Relaxed structures: Mg5Pb

One point defect at a time was put into Mg5Pb: Mg vacancy (next to 9 Mg and 3 Pb); Pb vacancy. The perfect cell has 24 atoms. Its lattice was held, and the atoms relaxed.

A neutral Mg vacancy (next to 9 Mg and 3 Pb) in Mg5Pb (R32), 24-atom cell, relaxed in PBEsol (VASP):
{"group": "R3", "cell": {"a": 11.142, "c": 15.615}, "sites": [["Mg", "3a", 0, 0, 0.3339], ["Mg", "9b", 0.0006, 0.6682, 0.8333], ["Mg", "9b", 0.0014, 0.5006, 0.6683], ["Mg", "9b", 0.0057, 0.5042, 0.3316], ["Mg", "9b", 0.1644, 0.0019, 0.5024], ["Mg", "9b", 0.1665, 0.4996, 0.4984], ["Mg", "9b", 0.1668, 0.4971, 0.8325], ["Pb", "3a", 0, 0, 0.9979], ["Pb", "9b", 0.0014, 0.4993, 0.0002]]}

A neutral Pb vacancy in Mg5Pb (R32), 24-atom cell, relaxed in PBEsol (VASP):
{"group": "R32", "cell": {"a": 11.142, "c": 15.615}, "sites": [["Mg", "6c", 0, 0, 0.3302], ["Mg", "9e", 0, 0.1643, 0.5], ["Mg", "9e", 0, 0.6632, 0.5], ["Mg", "18f", 0.0004, 0.1642, 0.8376], ["Mg", "18f", 0.0068, 0.5031, 0.6676], ["Pb", "9d", 0, 0.5009, 0]]}
